GdTiFe11 (Imm2)

The starting structure is that of HoTiFe11 (Imm2), with Ho replaced by Gd.

Method
VASP relaxed the atoms and the lattice in PBE+U, with PBE PAW potentials (Ti_pv, Fe_pv, Gd), a 520 eV cutoff, Gaussian smearing of 0.1 eV, U = 6 eV on Gd f and 6×6×6 k-points along the computed cell's own vectors. The spins are collinear and spin–orbit coupling is left out, so no moment has an orbital part. An atom's moment is the part within a sphere round it, so the atoms' moments needn't add up to the cell's. In a test, such moments on V to Ni lay typically 0.2 to 0.4 μB from measured ordered moments. In a test, a search of spin orders like the one below ended with antiparallel spins for three in four known antiferromagnets, and with parallel ones for seven in eight ferromagnets.

Computing times, on virtual CPUs of a shared Intel Xeon server
Method | k-points | Work | Runs | Total CPU time
PBE+U (VASP) | 6×6×6 | 1 cell of 13 atoms, relaxed | 6 | 28 h
A total includes any relaxation, mostly from another method's geometry, and further runs for band edges, spin states, other properties or references, whose cells and meshes can differ.

The PBE+U formation energy is against the pure elements, each relaxed by the same method, and has no fitted corrections. In a test on known compounds, such values lay typically 0.05 eV per atom from measured enthalpies, and over 0.18 in one case of ten. It doesn't show whether the crystal is stable against other compounds.

Results
Property | Method and value
Net spin moment of the 13-atom cell | PBE+U gives 14.25 μB
Formation energy | PBE+U gives −0.068 eV/atom
Volume | PBE+U gives 13.10 Å³ per atom

In PBE+U the state given has antiparallel spins that don't cancel, and no gap or one of under 0.1 eV. Its spins started with sizes of 3 μB on Fe and 7 μB on Gd. The crystal was first relaxed from a start with the spin of Gd opposed to those of the 3d metals, and one other pattern of signs was then tried at that geometry. The first state is the one given. The other had antiparallel spins that don't cancel, with a net moment of 28.24 μB for this cell, and lay 24 meV per atom of Fe or Gd above it. An order that wasn't tried may lie lower. The relaxation kept the symmetry of the atoms and their starting spins. Any distortions of under 0.02 Å were then averaged out.

Structure
The crystal is orthorhombic (Imm2). Its 13-atom cell in JSON:
{"lattice_angstrom": [[-2.3556, 4.2438, 4.2589], [2.3556, -4.2438, 4.2589], [2.3556, 4.2438, -4.2589]], "species": ["Ti", "Fe", "Fe", "Fe", "Fe", "Fe", "Fe", "Fe", "Fe", "Fe", "Fe", "Fe", "Gd"], "fractional": [[0.369, 0.369, 0.0], [0.998, 0.9982, 0.4986], [0.998, 0.4995, 0.9999], [0.4996, 0.9982, 0.0001], [0.4996, 0.4995, 0.5014], [0.7662, 0.2662, 0.5], [0.2285, 0.7285, 0.5], [0.7794, 0.5007, 0.2788], [0.2219, 0.5007, 0.7212], [0.6456, 0.6456, 0.0], [0.3566, 0.9997, 0.3568], [0.6429, 0.9997, 0.6432], [0.9946, 0.9946, 0.0]]}

Spin moments in μB, in the same order of atoms:
PBE+U: −0.85 1.82 1.82 1.82 1.82 2.27 2.08 2.27 2.27 2.20 2.50 2.50 −7.08